Relaxed structures: YScTi2V2Ir4

Biaxial strain was applied to YScTi2V2Ir4 in the (001) plane. Positive strain is tensile. Indices refer to the conventional cell of the ordered crystal (C222). On the tetragonal axes of the simpler crystal in which Sc and Y aren't told apart, (001) is of the type {110}. The atoms and the rest of the lattice relaxed, so that the only stress is the imposed one.

YScTi2V2Ir4 (C222), relaxed in PBEsol:
{"group": "C222", "cell": {"a": 5.878, "b": 10.285, "c": 5.887}, "sites": [["Ir", "4g", 0, 0.3775, 0], ["Ir", "4h", 0, 0.1229, 0.5], ["Sc", "2a", 0, 0, 0], ["Ti", "4k", 0.25, 0.25, 0.2479], ["V", "4k", 0.25, 0.25, 0.7516], ["Y", "2c", 0, 0.5, 0.5]]}

YScTi2V2Ir4 (C222), relaxed in HISS:
{"group": "C222", "cell": {"a": 5.901, "b": 10.255, "c": 5.897}, "sites": [["Ir", "4g", 0, 0.3776, 0], ["Ir", "4h", 0, 0.1225, 0.5], ["Sc", "2a", 0, 0, 0], ["Ti", "4k", 0.25, 0.25, 0.248], ["V", "4k", 0.25, 0.25, 0.7519], ["Y", "2c", 0, 0.5, 0.5]]}

YScTi2V2Ir4 (C222), -1.5% biaxial strain in the (001) plane, relaxed in r2SCAN:
{"group": "C222", "cell": {"a": 5.831, "b": 10.184, "c": 6.03}, "sites": [["Ir", "4g", 0, 0.3771, 0], ["Ir", "4h", 0, 0.1237, 0.5], ["Sc", "2a", 0, 0, 0], ["Ti", "4k", 0.25, 0.25, 0.2475], ["V", "4k", 0.25, 0.25, 0.7522], ["Y", "2c", 0, 0.5, 0.5]]}

YScTi2V2Ir4 (C222), -1.5% biaxial strain in the (001) plane, relaxed in PBEsol:
{"group": "C222", "cell": {"a": 5.789, "b": 10.132, "c": 5.988}, "sites": [["Ir", "4g", 0, 0.377, 0], ["Ir", "4h", 0, 0.1237, 0.5], ["Sc", "2a", 0, 0, 0], ["Ti", "4k", 0.25, 0.25, 0.2477], ["V", "4k", 0.25, 0.25, 0.752], ["Y", "2c", 0, 0.5, 0.5]]}

YScTi2V2Ir4 (C222), -1.5% biaxial strain in the (001) plane, relaxed in HSE06:
{"group": "C222", "cell": {"a": 5.82, "b": 10.132, "c": 6.011}, "sites": [["Ir", "4g", 0, 0.3768, 0], ["Ir", "4h", 0, 0.1238, 0.5], ["Sc", "2a", 0, 0, 0], ["Ti", "4k", 0.25, 0.25, 0.2477], ["V", "4k", 0.25, 0.25, 0.7521], ["Y", "2c", 0, 0.5, 0.5]]}

YScTi2V2Ir4 (C222), -1.5% biaxial strain in the (001) plane, relaxed in HISS:
{"group": "C222", "cell": {"a": 5.812, "b": 10.102, "c": 5.991}, "sites": [["Ir", "4g", 0, 0.3772, 0], ["Ir", "4h", 0, 0.1233, 0.5], ["Sc", "2a", 0, 0, 0], ["Ti", "4k", 0.25, 0.25, 0.2477], ["V", "4k", 0.25, 0.25, 0.752], ["Y", "2c", 0, 0.5, 0.5]]}

YScTi2V2Ir4 (C222), -3% biaxial strain in the (001) plane, relaxed in r2SCAN:
{"group": "C222", "cell": {"a": 5.742, "b": 10.029, "c": 6.139}, "sites": [["Ir", "4g", 0, 0.3764, 0], ["Ir", "4h", 0, 0.1248, 0.5], ["Sc", "2a", 0, 0, 0], ["Ti", "4k", 0.25, 0.25, 0.2473], ["V", "4k", 0.25, 0.25, 0.7526], ["Y", "2c", 0, 0.5, 0.5]]}

YScTi2V2Ir4 (C222), -3% biaxial strain in the (001) plane, relaxed in PBEsol:
{"group": "C222", "cell": {"a": 5.701, "b": 9.977, "c": 6.102}, "sites": [["Ir", "4g", 0, 0.3762, 0], ["Ir", "4h", 0, 0.1249, 0.5], ["Sc", "2a", 0, 0, 0], ["Ti", "4k", 0.25, 0.25, 0.2474], ["V", "4k", 0.25, 0.25, 0.7524], ["Y", "2c", 0, 0.5, 0.5]]}

YScTi2V2Ir4 (C222), -3% biaxial strain in the (001) plane, relaxed in HSE06:
{"group": "C222", "cell": {"a": 5.732, "b": 9.977, "c": 6.115}, "sites": [["Ir", "4g", 0, 0.3761, 0], ["Ir", "4h", 0, 0.125, 0.5], ["Sc", "2a", 0, 0, 0], ["Ti", "4k", 0.25, 0.25, 0.2474], ["V", "4k", 0.25, 0.25, 0.7525], ["Y", "2c", 0, 0.5, 0.5]]}

YScTi2V2Ir4 (C222), -3% biaxial strain in the (001) plane, relaxed in HISS:
{"group": "C222", "cell": {"a": 5.723, "b": 9.949, "c": 6.096}, "sites": [["Ir", "4g", 0, 0.3765, 0], ["Ir", "4h", 0, 0.1245, 0.5], ["Sc", "2a", 0, 0, 0], ["Ti", "4k", 0.25, 0.25, 0.2475], ["V", "4k", 0.25, 0.25, 0.7524], ["Y", "2c", 0, 0.5, 0.5]]}

YScTi2V2Ir4 (C222), -4.5% biaxial strain in the (001) plane, relaxed in r2SCAN:
{"group": "C222", "cell": {"a": 5.653, "b": 9.874, "c": 6.261}, "sites": [["Ir", "4g", 0, 0.3753, 0], ["Ir", "4h", 0, 0.1263, 0.5], ["Sc", "2a", 0, 0, 0], ["Ti", "4k", 0.25, 0.25, 0.2469], ["V", "4k", 0.25, 0.25, 0.7531], ["Y", "2c", 0, 0.5, 0.5]]}

YScTi2V2Ir4 (C222), -4.5% biaxial strain in the (001) plane, relaxed in PBEsol:
{"group": "C222", "cell": {"a": 5.613, "b": 9.823, "c": 6.232}, "sites": [["Ir", "4g", 0, 0.3751, 0], ["Ir", "4h", 0, 0.1264, 0.5], ["Sc", "2a", 0, 0, 0], ["Ti", "4k", 0.25, 0.25, 0.2471], ["V", "4k", 0.25, 0.25, 0.753], ["Y", "2c", 0, 0.5, 0.5]]}

YScTi2V2Ir4 (C222), -4.5% biaxial strain in the (001) plane, relaxed in HSE06:
{"group": "C222", "cell": {"a": 5.643, "b": 9.823, "c": 6.232}, "sites": [["Ir", "4g", 0, 0.3752, 0], ["Ir", "4h", 0, 0.1263, 0.5], ["Sc", "2a", 0, 0, 0], ["Ti", "4k", 0.25, 0.25, 0.2472], ["V", "4k", 0.25, 0.25, 0.753], ["Y", "2c", 0, 0.5, 0.5]]}

YScTi2V2Ir4 (C222), -4.5% biaxial strain in the (001) plane, relaxed in HISS:
{"group": "C222", "cell": {"a": 5.635, "b": 9.795, "c": 6.212}, "sites": [["Ir", "4g", 0, 0.3755, 0], ["Ir", "4h", 0, 0.1259, 0.5], ["Sc", "2a", 0, 0, 0], ["Ti", "4k", 0.25, 0.25, 0.2472], ["V", "4k", 0.25, 0.25, 0.7529], ["Y", "2c", 0, 0.5, 0.5]]}

YScTi2V2Ir4 (C222), -4.5% biaxial strain in the (001) plane, other dimensions held, relaxed in r2SCAN:
{"group": "C222", "cell": {"a": 5.653, "b": 9.874, "c": 5.931}, "sites": [["Ir", "4g", 0, 0.377, 0], ["Ir", "4h", 0, 0.1239, 0.5], ["Sc", "2a", 0, 0, 0], ["Ti", "4k", 0.25, 0.25, 0.2476], ["V", "4k", 0.25, 0.25, 0.7523], ["Y", "2c", 0, 0.5, 0.5]]}

YScTi2V2Ir4 (C222), -4.5% biaxial strain in the (001) plane, other dimensions held, relaxed in PBEsol:
{"group": "C222", "cell": {"a": 5.613, "b": 9.823, "c": 5.887}, "sites": [["Ir", "4g", 0, 0.377, 0], ["Ir", "4h", 0, 0.1239, 0.5], ["Sc", "2a", 0, 0, 0], ["Ti", "4k", 0.25, 0.25, 0.2477], ["V", "4k", 0.25, 0.25, 0.7521], ["Y", "2c", 0, 0.5, 0.5]]}

YScTi2V2Ir4 (C222), -4.5% biaxial strain in the (001) plane, other dimensions held, relaxed in HSE06:
{"group": "C222", "cell": {"a": 5.643, "b": 9.823, "c": 5.914}, "sites": [["Ir", "4g", 0, 0.3768, 0], ["Ir", "4h", 0, 0.124, 0.5], ["Sc", "2a", 0, 0, 0], ["Ti", "4k", 0.25, 0.25, 0.2477], ["V", "4k", 0.25, 0.25, 0.7522], ["Y", "2c", 0, 0.5, 0.5]]}

YScTi2V2Ir4 (C222), -4.5% biaxial strain in the (001) plane, other dimensions held, relaxed in HISS:
{"group": "C222", "cell": {"a": 5.635, "b": 9.795, "c": 5.898}, "sites": [["Ir", "4g", 0, 0.377, 0], ["Ir", "4h", 0, 0.1237, 0.5], ["Sc", "2a", 0, 0, 0], ["Ti", "4k", 0.25, 0.25, 0.2477], ["V", "4k", 0.25, 0.25, 0.7522], ["Y", "2c", 0, 0.5, 0.5]]}
